Crystal record: CrFeCoZn (F-43m)

The starting structure is that of Fe2CoGa (Fm-3m), with Ga replaced by Zn and half of the Fe replaced by Cr in one ordered arrangement.

PBEsol: plane-wave DFT (Quantum ESPRESSO), gave the structure
MACE-MPA-0: machine-learned potential, relaxed for itself

Computing times, on virtual CPUs of a shared Intel Xeon server
Method | k-points | One run
PBEsol (Quantum ESPRESSO) | 12×12×12 | 73 s on 8 CPUs
MACE-MPA-0 | n/a | under 1 s on 1 CPU
One run is the wall time to compute the 4-atom cell from scratch, at fixed geometry with those k-points, plus any analysis of its bands, orbitals and charges, which differs between methods.

The density of states is a broadened average over interpolated bands, and can be 20% or more from the value at the Fermi level itself. The spins were started parallel, and another order may lie lower.

data_CrFeCoZn
_symmetry_space_group_name_H-M 'F-43m'
_symmetry_Int_Tables_number 216
_cell_length_a 5.764
_cell_length_b 5.764
_cell_length_c 5.764
_cell_angle_alpha 90
_cell_angle_beta 90
_cell_angle_gamma 90
loop_
_atom_site_label
_atom_site_fract_x
_atom_site_fract_y
_atom_site_fract_z
Cr1 0.25 0.25 0.25
Fe1 0.25 0.25 0.75
Co1 0 0 0
Zn1 0 0 0.5

Property | Method and value
Formation energy (eV/atom) | PBEsol gives 0.259, MACE-MPA-0 gives 0.229
Spin moment per atom (μB) | PBEsol gives 1.70
Volume per atom (Å³) | PBEsol gives 11.97, MACE-MPA-0 gives 12.59
Density of states at E_F (states/eV per atom) | PBEsol gives 1.18
Highest phonon at Γ (cm⁻¹) | PBEsol gives 274, MACE-MPA-0 gives 235

It has no band gap in PBEsol, and the states at the Fermi level are mainly Cr d and Fe d. In GPAW, PBEsol gives a density of states at E_F of 1.36 states/eV per atom. Local-orbital LDA in the program SIESTA disagrees on the density of states at E_F, giving 1.50 states/eV per atom.

At 0 K, PBEsol finds no imaginary vibration at the zone centre, though MACE-MPA-0 finds it unstable against strain. In PBEsol it is unstable against its elements.